Relaxed structures: Sr2CaTi2O7

Shear strain was applied to Sr2CaTi2O7 between [001] and [110]. The strain is the decrease of the right angle between them, in hundredths of a radian. Only the atoms relaxed in the strained cells.

Sr2CaTi2O7 (I4mm), +0.75% shear strain between [001] and [110], relaxed in PBE (VASP) (doubtful: the cells may differ in a second way, such as a distortion that only some of them made, so their differences needn't come from the stated change):
{"group": "Cm", "cell": {"a": 5.545, "b": 5.545, "c": 10.431, "beta": 104.98}, "sites": [["Ca", "2a", 0.2939, 0, 0.6316], ["O", "2a", 0.0058, 0, 0.0001], ["O", "2a", 0.1985, 0, 0.3967], ["O", "2a", 0.3286, 0.5, 0.6095], ["O", "4b", 0.157, 0.2503, 0.8012], ["O", "4b", 0.3485, 0.2505, 0.1954], ["Sr", "2a", 0.1818, 0.5, 0.3723], ["Sr", "2a", 0.495, 0, 0.9993], ["Ti", "2a", 0.0951, 0, 0.1982], ["Ti", "2a", 0.3904, 0.5, 0.7989]]}

Sr2CaTi2O7 (I4mm), +1.5% shear strain between [001] and [110], relaxed in PBE (VASP) (doubtful: the cells may differ in a second way, such as a distortion that only some of them made, so their differences needn't come from the stated change):
{"group": "Cm", "cell": {"a": 5.545, "b": 5.545, "c": 10.411, "beta": 104.58}, "sites": [["Ca", "2a", 0.2936, 0, 0.6314], ["O", "2a", 0.006, 0, 0.0001], ["O", "2a", 0.1968, 0, 0.3967], ["O", "2a", 0.3311, 0.5, 0.6095], ["O", "4b", 0.1578, 0.2503, 0.8013], ["O", "4b", 0.3479, 0.2504, 0.1954], ["Sr", "2a", 0.1803, 0.5, 0.3723], ["Sr", "2a", 0.4951, 0, 0.9993], ["Ti", "2a", 0.0947, 0, 0.1982], ["Ti", "2a", 0.391, 0.5, 0.7989]]}

Sr2CaTi2O7 (I4mm), +2.25% shear strain between [001] and [110], relaxed in PBE (VASP) (doubtful: the cells may differ in a second way, such as a distortion that only some of them made, so their differences needn't come from the stated change):
{"group": "Cm", "cell": {"a": 5.545, "b": 5.545, "c": 10.392, "beta": 104.18}, "sites": [["Ca", "2a", 0.2927, 0, 0.6311], ["O", "2a", 0.0062, 0, 0.0001], ["O", "2a", 0.1954, 0, 0.3967], ["O", "2a", 0.3337, 0.5, 0.6095], ["O", "4b", 0.1586, 0.2503, 0.8014], ["O", "4b", 0.3476, 0.2503, 0.1955], ["Sr", "2a", 0.1789, 0.5, 0.3724], ["Sr", "2a", 0.4951, 0, 0.9992], ["Ti", "2a", 0.0943, 0, 0.1982], ["Ti", "2a", 0.3914, 0.5, 0.799]]}
